Relaxed structures: LaY3O6

The Y and La atoms of LaY3O6 were arranged in different patterns on the sites that they share. All patterns used one cell of 20 atoms with 8 of these sites, and the atoms and the lattice relaxed.

LaY3O6 (R3), R3 order with 50% unlike pairs, relaxed in PBEsol (Quantum ESPRESSO):
{"group": "R3", "cell": {"a": 5.861, "c": 15.026}, "sites": [["La", "3a", 0, 0, 0.1309], ["O", "9b", 0.0387, 0.6742, 0.9201], ["O", "9b", 0.0663, 0.3705, 0.4177], ["Y", "3a", 0, 0, 0.3546], ["Y", "3a", 0, 0, 0.6418], ["Y", "3a", 0, 0, 0.8591]]}

LaY3O6 (R32), R3 order with 38% unlike pairs, relaxed in PBEsol (Quantum ESPRESSO):
{"group": "R32", "cell": {"a": 5.861, "c": 30.07}, "sites": [["La", "6c", 0, 0, 0.4414], ["O", "9d", 0, 0.7022, 0], ["O", "9e", 0, 0.7032, 0.5], ["O", "18f", 0.0323, 0.2973, 0.7505], ["Y", "6c", 0, 0, 0.053], ["Y", "6c", 0, 0, 0.194], ["Y", "6c", 0, 0, 0.3027]]}

LaY3O6 (R-3), R3 order with 12% unlike pairs, relaxed in PBEsol (Quantum ESPRESSO):
{"group": "R-3", "cell": {"a": 5.856, "c": 30.145}, "sites": [["La", "6c", 0, 0, 0.1856], ["O", "18f", 0.0068, 0.2994, 0.375], ["O", "18f", 0.0291, 0.7323, 0.124], ["Y", "6c", 0, 0, 0.0712], ["Y", "6c", 0, 0, 0.3218], ["Y", "6c", 0, 0, 0.4276]]}
